Orthorhombic Ca3Mn2Ga2 from first principles

The starting structure is that of Ca3Pd2Ga2 (Pbcm), with Pd replaced by Mn.

Method
VASP relaxed the atoms and the lattice in PBE, with PBE PAW potentials (Ca_pv, Mn_pv, Ga_d), a 520 eV cutoff, Gaussian smearing of 0.1 eV and 5×3×2 k-points along the computed cell's own vectors. The spins are collinear and spin–orbit coupling is left out, so no moment has an orbital part. An atom's moment is the part within a sphere round it, so the atoms' moments needn't add up to the cell's. In a test, such moments on V to Ni lay typically 0.2 to 0.4 μB from measured ordered moments. In a test, a search of spin orders like the one below ended with antiparallel spins for three in four known antiferromagnets, and with parallel ones for seven in eight ferromagnets.

Computing times, on virtual CPUs of a shared Intel Xeon server
Method | k-points | Work | Runs | Total CPU time
PBE (VASP) | 5×3×2 | 1 cell of 28 atoms, relaxed | 4 | 6.3 h
A total includes any relaxation, mostly from another method's geometry, and further runs for band edges, spin states, other properties or references, whose cells and meshes can differ.

The PBE formation energy is against the pure elements, each relaxed by the same method, and has no fitted corrections. In a test on known compounds, such values lay typically 0.05 eV per atom from measured enthalpies, and over 0.18 in one case of ten. It doesn't show whether the crystal is stable against other compounds.

Results
Property | Method and value
Net spin moment of the 28-atom cell | PBE gives 26.32 μB
Formation energy | PBE gives −0.092 eV/atom
Volume | PBE gives 23.81 Å³ per atom

In PBE the state given has parallel spins, and no gap or one of under 0.1 eV. Its spins started with sizes of 4 μB on Mn. The crystal was first relaxed from a start with parallel spins, and two other patterns of signs were then tried at that geometry. The first state is the one given. The nearest other had antiparallel spins that cancel, and lay 48 meV per atom of Mn above it. An order that wasn't tried may lie lower. The relaxation kept the symmetry of the atoms and their starting spins. Any distortions of under 0.02 Å were then averaged out.

Structure
The crystal is orthorhombic, Pbcm (No. 57), with a = 6.022 Å, b = 8.120 Å, c = 13.634 Å. These and the sites are of the conventional cell, and the computed one has 28 atoms.

Element | Site | Position | Spin moment in PBE (μB)
Ca | 8e | 0.1237, 0.6116, 0.1050 | −0.08
Ca | 4d | 0.3544, 0.2601, 1/4 | −0.03
Mn | 8e | 0.6157, 0.4670, 0.0880 | 3.39
Ga | 4c | 0.3675, 1/4, 0 | −0.10
Ga | 4d | 0.1760, 0.9099, 1/4 | −0.08